Relaxed structures: Cd3HgSeTe3

Films of Cd3HgSeTe3 with (010) faces were cut to different thicknesses. Each has the bulk's composition, and bare surfaces. Indices refer to the conventional cell of the ordered crystal (Cm). The in-plane lattice was held at the bulk's, and all atoms relaxed.

Cd3HgSeTe3 (Cm), relaxed in HSE06:
{"group": "Cm", "cell": {"a": 15.155, "b": 4.578, "c": 7.906, "beta": 100.18}, "sites": [["Cd", "2a", 0.0026, 0.5, 0.4867], ["Cd", "2a", 0.2394, 0.5, 0.2504], ["Cd", "2a", 0.2537, 0, 0.7514], ["Hg", "2a", 0.0034, 0, 0.0088], ["Se", "2a", 0.0612, 0.5, 0.1861], ["Te", "2a", 0.0637, 0, 0.6876], ["Te", "2a", 0.3119, 0, 0.4332], ["Te", "2a", 0.3141, 0.5, 0.9457]]}

Cd3HgSeTe3 (Cm), relaxed in PBEsol:
{"group": "Cm", "cell": {"a": 14.99, "b": 4.535, "c": 7.825, "beta": 100.23}, "sites": [["Cd", "2a", 0.0029, 0.5, 0.4869], ["Cd", "2a", 0.2394, 0.5, 0.2505], ["Cd", "2a", 0.2536, 0, 0.7509], ["Hg", "2a", 0.0037, 0, 0.0098], ["Se", "2a", 0.0611, 0.5, 0.1863], ["Te", "2a", 0.0636, 0, 0.6872], ["Te", "2a", 0.3121, 0, 0.4329], ["Te", "2a", 0.3136, 0.5, 0.9455]]}

Cd3HgSeTe3 (Cm), relaxed in r2SCAN:
{"group": "Cm", "cell": {"a": 15.144, "b": 4.58, "c": 7.9, "beta": 100.23}, "sites": [["Cd", "2a", 0.0026, 0.5, 0.4864], ["Cd", "2a", 0.2392, 0.5, 0.2509], ["Cd", "2a", 0.2538, 0, 0.7514], ["Hg", "2a", 0.0035, 0, 0.0088], ["Se", "2a", 0.0613, 0.5, 0.1865], ["Te", "2a", 0.0638, 0, 0.6868], ["Te", "2a", 0.3119, 0, 0.4332], ["Te", "2a", 0.3137, 0.5, 0.946]]}

Cd3HgSeTe3 (Cm), relaxed in r2SCAN+rVV10:
{"group": "Cm", "cell": {"a": 15.053, "b": 4.551, "c": 7.849, "beta": 100.27}, "sites": [["Cd", "2a", 0.0027, 0.5, 0.4862], ["Cd", "2a", 0.2389, 0.5, 0.251], ["Cd", "2a", 0.2541, 0, 0.7517], ["Hg", "2a", 0.0037, 0, 0.0086], ["Se", "2a", 0.0609, 0.5, 0.1859], ["Te", "2a", 0.0639, 0, 0.6868], ["Te", "2a", 0.312, 0, 0.4331], ["Te", "2a", 0.3139, 0.5, 0.9466]]}

The (010) surface of Cd3HgSeTe3 (Cm), 4.5 Å film, relaxed in HSE06:
16
Lattice="7.9073 0.0019 0 -2.6876 14.9192 0 0 0 15.2701" pbc="T T F"
Te 3.783 2.61 6.183
Te 1.098 6.388 6.157
Te -1.562 10.172 6.212
Se 3.698 13.849 6.502
Cd 1.503 3.833 7.218
Hg -1.207 7.579 7.171
Cd 4.201 0.107 7.34
Cd 4.104 11.406 7.34
Cd 5.448 3.946 7.929
Cd 2.857 7.566 7.929
Hg 0.137 0.119 8.099
Cd 0.16 11.292 8.051
Se 5.042 6.389 8.768
Te -0.218 2.713 9.058
Te 2.44 10.07 9.087
Te -0.246 13.847 9.113

The (010) surface of Cd3HgSeTe3 (Cm), 4.5 Å film, relaxed in PBEsol:
16
Lattice="7.8242 0.0006 0 -2.6618 14.7517 0 0 0 15.2701" pbc="T T F"
Te 1.087 6.31 6.142
Te 3.743 2.573 6.184
Te -1.55 10.069 6.204
Se 3.655 13.693 6.486
Cd 1.492 3.791 7.234
Hg -1.198 7.494 7.175
Cd 4.158 0.101 7.363
Cd 4.059 11.28 7.353
Cd 5.389 3.904 7.917
Cd 2.827 7.476 7.906
Cd 0.161 11.167 8.035
Hg 0.133 0.119 8.095
Se 4.986 6.318 8.784
Te -0.219 2.693 9.065
Te 2.412 9.949 9.086
Te -0.244 13.686 9.127

The (010) surface of Cd3HgSeTe3 (Cm), 4.5 Å film, relaxed in r2SCAN:
16
Lattice="7.9007 -0.0012 0 -2.6913 14.9057 0 0 0 15.2701" pbc="T T F"
Te 1.094 6.374 6.141
Te 3.776 2.599 6.179
Te -1.569 10.17 6.2
Se 3.681 13.83 6.494
Cd 1.508 3.831 7.232
Hg -1.208 7.575 7.176
Cd 4.201 0.106 7.361
Cd 4.1 11.397 7.354
Cd 5.446 3.945 7.916
Cd 2.855 7.558 7.909
Cd 0.162 11.284 8.037
Hg 0.138 0.122 8.094
Se 5.027 6.377 8.776
Te -0.223 2.717 9.069
Te 2.431 10.052 9.09
Te -0.252 13.827 9.129

The (010) surface of Cd3HgSeTe3 (Cm), 6.8 Å film, relaxed in HSE06:
24
Lattice="7.9073 0.0019 0 -2.6876 14.9192 0 0 0 17.5372" pbc="T T F"
Te 4.037 2.819 6.262
Te 1.271 6.515 6.299
Te -1.43 10.237 6.272
Se 3.864 13.958 6.426
Cd 4.247 0.141 6.944
Cd 1.547 3.826 6.916
Cd 4.06 11.419 6.936
Hg -1.183 7.577 7.01
Te -0.168 2.649 8.768
Cd 5.071 3.708 8.768
Se 5.083 6.421 8.768
Cd 2.495 7.248 8.768
Te 2.402 10.129 8.768
Cd -0.317 11.026 8.768
Te -0.216 13.886 8.768
Hg 4.898 14.688 8.768
Hg -1.183 7.577 10.527
Cd 4.247 0.141 10.592
Cd 1.547 3.826 10.621
Cd 4.06 11.419 10.6
Se 3.864 13.958 11.111
Te 1.271 6.515 11.238
Te 4.037 2.819 11.274
Te -1.43 10.237 11.265

The (010) surface of Cd3HgSeTe3 (Cm), 6.8 Å film, relaxed in PBEsol:
24
Lattice="7.8242 0.0006 0 -2.6618 14.7517 0 0 0 17.5372" pbc="T T F"
Te 4.012 2.79 6.272
Te 1.269 6.448 6.307
Te -1.414 10.133 6.282
Se 3.829 13.808 6.417
Cd 4.213 0.144 7.001
Cd 1.554 3.792 6.974
Cd 4.022 11.299 6.992
Hg -1.167 7.496 7.056
Te -0.18 2.613 8.768
Cd 4.998 3.648 8.768
Se 5.007 6.332 8.768
Cd 2.448 7.149 8.768
Te 2.354 10 8.768
Cd -0.34 10.887 8.768
Te -0.236 13.718 8.768
Hg 4.815 14.507 8.768
Cd 4.213 0.144 10.536
Hg -1.167 7.496 10.481
Cd 4.022 11.299 10.545
Cd 1.554 3.792 10.563
Se 3.829 13.808 11.12
Te 1.269 6.448 11.229
Te 4.012 2.79 11.265
Te -1.414 10.133 11.255

The (010) surface of Cd3HgSeTe3 (Cm), 6.8 Å film, relaxed in r2SCAN:
24
Lattice="7.9007 -0.0012 0 -2.6913 14.9057 0 0 0 17.5372" pbc="T T F"
Te 4.045 2.819 6.254
Te 1.276 6.507 6.291
Te -1.435 10.236 6.265
Se 3.852 13.942 6.404
Cd 1.563 3.825 6.943
Cd 4.252 0.149 6.969
Hg -1.174 7.577 7.032
Cd 4.056 11.411 6.96
Te -0.172 2.639 8.768
Cd 5.06 3.697 8.768
Se 5.061 6.403 8.768
Cd 2.479 7.227 8.768
Te 2.383 10.11 8.768
Cd -0.338 11.011 8.768
Te -0.231 13.873 8.768
Hg 4.849 14.647 8.768
Hg -1.174 7.577 10.505
Cd 4.252 0.149 10.567
Cd 1.563 3.825 10.594
Cd 4.056 11.411 10.577
Se 3.852 13.942 11.132
Te 1.276 6.507 11.246
Te 4.045 2.819 11.282
Te -1.435 10.236 11.271

The (010) surface of Cd3HgSeTe3 (Cm), 9.1 Å film, relaxed in HSE06:
32
Lattice="7.9073 0.0019 0 -2.6876 14.9192 0 0 0 19.8044" pbc="T T F"
Te 3.978 2.79 6.163
Te 1.225 6.515 6.238
Te -1.442 10.181 6.18
Se 3.846 13.949 6.417
Cd 1.574 3.872 7.029
Cd 4.285 0.186 7.076
Hg -1.181 7.577 7.148
Cd 4.159 11.447 7.072
Cd 5.122 3.796 8.522
Cd 2.612 7.334 8.538
Cd -0.159 11.063 8.503
Hg 5.106 14.843 8.533
Te -0.152 2.729 8.879
Se 5.125 6.45 8.89
Te 2.506 10.173 8.894
Te -0.147 13.889 8.871
Te 3.85 2.714 10.91
Te 1.197 6.43 10.933
Te -1.496 10.188 10.925
Se 3.781 13.91 10.913
Cd 1.185 3.603 11.301
Hg 6.45 7.383 11.271
Cd 3.778 11.256 11.282
Cd 1.268 14.793 11.266
Hg 0.163 0.117 12.656
Cd 5.503 3.987 12.732
Cd 2.941 7.646 12.728
Cd 0.231 11.332 12.775
Se 5.19 6.489 13.387
Te -0.098 2.721 13.623
Te 2.634 10.25 13.641
Te -0.119 13.974 13.566

The (010) surface of Cd3HgSeTe3 (Cm), 9.1 Å film, relaxed in PBEsol:
32
Lattice="7.8242 0.0006 0 -2.6618 14.7517 0 0 0 19.8044" pbc="T T F"
Te 3.942 2.76 6.184
Te -1.431 10.077 6.191
Te 1.224 6.439 6.26
Se 3.812 13.8 6.423
Cd 4.255 0.19 7.138
Cd 1.58 3.834 7.108
Cd 4.125 11.333 7.133
Hg -1.157 7.504 7.193
Cd 5.056 3.742 8.536
Cd -0.167 10.932 8.503
Cd 2.573 7.241 8.556
Hg 5.025 14.661 8.571
Te -0.162 2.7 8.913
Se 5.063 6.371 8.912
Te 2.469 10.051 8.915
Te -0.153 13.726 8.893
Te 3.8 2.675 10.889
Te 1.178 6.35 10.911
Te -1.493 10.076 10.891
Se 3.732 13.747 10.892
Hg 6.356 7.286 11.233
Cd 1.242 14.616 11.248
Cd 1.163 3.556 11.301
Cd 3.725 11.118 11.268
Hg 0.174 0.129 12.611
Cd 5.455 3.957 12.671
Cd 2.924 7.566 12.666
Cd 0.249 11.21 12.696
Se 5.143 6.424 13.381
Te -0.107 13.815 13.543
Te -0.1 2.701 13.613
Te 2.611 10.136 13.619

The (010) surface of Cd3HgSeTe3 (Cm), 9.1 Å film, relaxed in r2SCAN:
32
Lattice="7.9007 -0.0012 0 -2.6913 14.9057 0 0 0 19.8044" pbc="T T F"
Te 3.974 2.785 6.155
Te 1.222 6.507 6.23
Te -1.453 10.17 6.17
Se 3.831 13.93 6.395
Cd 4.297 0.195 7.11
Cd 1.589 3.877 7.063
Cd 4.163 11.445 7.103
Hg -1.177 7.572 7.182
Cd 5.104 3.792 8.517
Cd 2.605 7.319 8.53
Cd -0.169 11.041 8.491
Hg 5.102 14.831 8.508
Te -0.162 2.732 8.889
Se 5.106 6.435 8.915
Te 2.494 10.156 8.902
Te -0.152 13.867 8.88
Te 3.84 2.703 10.902
Te 1.194 6.414 10.924
Te -1.508 10.184 10.915
Se 3.761 13.888 10.889
Cd 1.177 3.588 11.313
Hg 6.447 7.378 11.296
Cd 3.758 11.245 11.287
Cd 1.259 14.772 11.274
Hg 0.169 0.12 12.621
Cd 5.509 3.993 12.701
Cd 2.951 7.648 12.694
Cd 0.243 11.33 12.74
Se 5.177 6.477 13.409
Te -0.107 2.717 13.634
Te 2.629 10.238 13.649
Te -0.124 13.96 13.574

The (010) surface of Cd3HgSeTe3 (Cm), 11.3 Å film, relaxed in HSE06:
40
Lattice="7.9073 0.0019 0 -2.6876 14.9192 0 0 0 22.0715" pbc="T T F"
Te 4.059 2.843 6.19
Te -1.393 10.218 6.207
Te 1.274 6.543 6.265
Se 3.91 13.997 6.446
Cd 1.613 3.877 6.947
Cd 4.317 0.207 7.002
Cd 4.17 11.473 6.98
Hg -1.148 7.602 7.106
Cd 5.144 3.779 8.625
Cd 2.585 7.327 8.638
Cd -0.193 11.068 8.608
Hg 5.036 14.781 8.71
Te -0.127 2.705 8.754
Se 5.129 6.457 8.833
Te 2.491 10.178 8.756
Te -0.147 13.908 8.766
Te 3.947 2.766 11.035
Cd 1.251 3.632 11.035
Te 1.236 6.472 11.035
Hg 6.444 7.386 11.036
Te -1.474 10.218 11.036
Cd 3.775 11.26 11.036
Se 3.838 13.938 11.035
Cd 1.302 14.823 11.036
Se 5.128 6.457 13.238
Te -0.127 2.705 13.316
Te 2.491 10.178 13.315
Te -0.147 13.908 13.304
Cd 5.144 3.779 13.446
Cd 2.584 7.328 13.433
Hg 5.035 14.781 13.361
Cd -0.194 11.069 13.463
Hg -1.149 7.602 14.965
Cd 4.316 0.207 15.068
Cd 1.612 3.878 15.123
Cd 4.169 11.474 15.091
Se 3.909 13.998 15.625
Te 1.273 6.544 15.806
Te 4.059 2.843 15.881
Te -1.394 10.218 15.864

The (010) surface of Cd3HgSeTe3 (Cm), 11.3 Å film, relaxed in PBEsol:
40
Lattice="7.8242 0.0006 0 -2.6618 14.7517 0 0 0 22.0715" pbc="T T F"
Te 4.03 2.813 6.222
Te -1.377 10.112 6.239
Te 1.269 6.475 6.297
Se 3.877 13.848 6.456
Cd 1.621 3.845 7.027
Cd 4.287 0.21 7.077
Cd 4.137 11.358 7.053
Hg -1.133 7.521 7.17
Cd 5.077 3.727 8.647
Cd -0.205 10.934 8.63
Cd 2.547 7.235 8.661
Hg 4.967 14.607 8.732
Te -0.134 2.676 8.783
Te 2.454 10.055 8.782
Te -0.154 13.743 8.794
Se 5.061 6.374 8.865
Te 3.907 2.728 11.035
Cd 1.24 3.587 11.035
Te 1.227 6.397 11.035
Hg 6.376 7.303 11.035
Te -1.467 10.113 11.036
Cd 3.722 11.127 11.036
Se 3.791 13.777 11.035
Cd 1.28 14.65 11.036
Se 5.06 6.375 13.206
Te -0.135 2.677 13.288
Te 2.453 10.055 13.289
Te -0.154 13.744 13.277
Hg 4.966 14.607 13.339
Cd 5.077 3.727 13.424
Cd 2.546 7.235 13.41
Cd -0.205 10.934 13.441
Hg -1.134 7.522 14.9
Cd 4.286 0.211 14.994
Cd 1.62 3.846 15.044
Cd 4.136 11.359 15.018
Se 3.876 13.849 15.615
Te 4.029 2.814 15.849
Te 1.268 6.476 15.774
Te -1.378 10.113 15.832

The (010) surface of Cd3HgSeTe3 (Cm), 11.3 Å film, relaxed in r2SCAN:
40
Lattice="7.9007 -0.0012 0 -2.6913 14.9057 0 0 0 22.0715" pbc="T T F"
Te 4.065 2.844 6.181
Te -1.399 10.212 6.199
Te 1.276 6.537 6.257
Se 3.901 13.983 6.426
Cd 4.33 0.219 7.029
Cd 1.631 3.882 6.976
Cd 4.173 11.471 7.006
Hg -1.142 7.599 7.133
Cd 5.132 3.771 8.624
Cd 2.575 7.312 8.635
Cd -0.208 11.051 8.603
Hg 5.013 14.755 8.707
Te -0.132 2.702 8.754
Se 5.11 6.442 8.842
Te 2.477 10.162 8.755
Te -0.153 13.891 8.764
Te 3.944 2.756 11.035
Cd 1.248 3.617 11.035
Te 1.238 6.458 11.035
Hg 6.446 7.384 11.035
Te -1.485 10.219 11.036
Cd 3.752 11.243 11.036
Se 3.819 13.915 11.035
Cd 1.287 14.802 11.036
Se 5.109 6.442 13.228
Te -0.132 2.703 13.317
Te 2.477 10.162 13.316
Te -0.153 13.892 13.307
Cd 5.131 3.772 13.447
Cd 2.574 7.313 13.436
Hg 5.012 14.755 13.363
Cd -0.208 11.052 13.468
Hg -1.143 7.6 14.938
Cd 4.329 0.22 15.042
Cd 1.631 3.883 15.094
Cd 4.173 11.473 15.065
Se 3.901 13.984 15.645
Te 1.275 6.538 15.814
Te 4.064 2.845 15.89
Te -1.4 10.213 15.872

The (010) surface of Cd3HgSeTe3 (Cm), 11.3 Å film, relaxed in r2SCAN+rVV10:
40
Lattice="7.849 -0.0026 0 -2.6764 14.8094 0 0 0 22.0715" pbc="T T F"
Te 4.051 2.835 6.187
Te -1.385 10.144 6.205
Te 1.268 6.502 6.266
Se 3.885 13.901 6.429
Cd 1.627 3.859 7.002
Cd 4.151 11.401 7.028
Cd 4.308 0.224 7.054
Hg -1.137 7.549 7.167
Cd 5.094 3.742 8.633
Cd 2.548 7.261 8.645
Cd -0.216 10.973 8.61
Hg 4.968 14.649 8.722
Te -0.133 2.681 8.766
Te 2.457 10.094 8.766
Te -0.157 13.8 8.774
Se 5.069 6.397 8.863
Te 3.921 2.735 11.035
Cd 1.237 3.588 11.036
Te 1.227 6.415 11.035
Hg 6.4 7.335 11.036
Te -1.478 10.156 11.035
Cd 3.719 11.165 11.035
Se 3.791 13.824 11.036
Cd 1.27 14.701 11.036
Se 5.069 6.397 13.208
Te -0.133 2.681 13.305
Te 2.457 10.095 13.305
Te -0.158 13.8 13.297
Hg 4.967 14.65 13.349
Cd 5.093 3.743 13.437
Cd 2.547 7.261 13.426
Cd -0.217 10.974 13.461
Hg -1.137 7.549 14.904
Cd 4.307 0.225 15.017
Cd 4.15 11.402 15.043
Cd 1.626 3.86 15.069
Se 3.885 13.902 15.642
Te 1.268 6.502 15.804
Te 4.05 2.836 15.884
Te -1.385 10.144 15.866
